Relaxed structures: LiMgPtSb

Films of LiMgPtSb with (110) faces were cut to different thicknesses. Each has the bulk's composition, and bare surfaces. The in-plane lattice was held at the bulk's, and all atoms relaxed.

The (110) surface of LiMgPtSb (F-43m), 4.6 Å film, relaxed in r2SCAN:
8
Lattice="6.4802 0 0 0 4.5822 0 0 0 15.2839" pbc="T T F"
Li 3.083 2.291 6.28
Sb 1.5 0 6.397
Mg 5.097 0 6.539
Pt 0.04 2.291 6.868
Pt 3.28 0 8.415
Mg 1.857 2.291 8.744
Sb 4.741 2.291 8.887
Li 6.323 0 9.004

The (110) surface of LiMgPtSb (F-43m), 4.6 Å film, relaxed in PBEsol:
8
Lattice="6.4594 0 0 0 4.5675 0 0 0 15.2839" pbc="T T F"
Sb 1.493 0 6.395
Li 3.082 2.284 6.379
Mg 5.064 0 6.479
Pt 0.05 2.284 6.884
Pt 3.28 0 8.4
Mg 1.835 2.284 8.805
Li 6.312 0 8.905
Sb 4.722 2.284 8.889

The (110) surface of LiMgPtSb (F-43m), 6.9 Å film, relaxed in r2SCAN:
12
Lattice="6.4802 0 0 0 4.5822 0 0 0 17.5677" pbc="T T F"
Li 2.137 2.291 5.006
Sb 1.797 0 6.389
Mg 5.077 0 6.648
Pt 0.22 2.291 6.851
Li 0.403 0 8.784
Pt 3.367 0 8.784
Mg 2.014 2.291 8.784
Sb 4.917 2.291 8.784
Pt 0.22 2.291 10.717
Mg 5.077 0 10.92
Sb 1.797 0 11.178
Li 2.137 2.291 12.561

The (110) surface of LiMgPtSb (F-43m), 6.9 Å film, relaxed in PBEsol:
12
Lattice="6.4594 0 0 0 4.5675 0 0 0 17.5677" pbc="T T F"
Li 2.273 2.284 5.109
Sb 1.757 0 6.416
Mg 5.027 0 6.621
Pt 0.206 2.284 6.84
Li 0.342 0 8.784
Pt 3.335 0 8.784
Mg 1.976 2.284 8.784
Sb 4.889 2.284 8.784
Pt 0.206 2.284 10.727
Mg 5.027 0 10.946
Sb 1.757 0 11.151
Li 2.273 2.284 12.459

The (110) surface of LiMgPtSb (F-43m), 9.1 Å film, relaxed in r2SCAN:
16
Lattice="6.4802 0 0 0 4.5822 0 0 0 19.8516" pbc="T T F"
Li 2.263 2.291 5.106
Sb 1.7 0 6.429
Mg 4.939 0 6.609
Pt 0.138 2.291 6.761
Mg 1.903 2.291 8.688
Sb 4.904 2.291 8.743
Li 0.189 0 8.78
Pt 3.403 0 9.004
Pt 0.163 2.291 10.848
Sb 1.664 0 11.109
Li 3.429 2.291 11.072
Mg 5.143 0 11.164
Pt 3.378 0 13.09
Mg 1.699 2.291 13.243
Sb 4.94 2.291 13.423
Li 5.503 0 14.746

The (110) surface of LiMgPtSb (F-43m), 9.1 Å film, relaxed in PBEsol:
16
Lattice="6.4594 0 0 0 4.5675 0 0 0 19.8516" pbc="T T F"
Li 2.443 2.284 5.273
Sb 1.678 0 6.486
Mg 4.919 0 6.579
Pt 0.13 2.284 6.755
Mg 1.85 2.284 8.716
Sb 4.864 2.284 8.736
Li 0.148 0 8.794
Pt 3.346 0 8.983
Pt 0.116 2.284 10.869
Sb 1.634 0 11.115
Mg 5.08 0 11.135
Li 3.378 2.284 11.058
Pt 3.36 0 13.096
Mg 1.69 2.284 13.273
Sb 4.908 2.284 13.365
Li 5.672 0 14.579
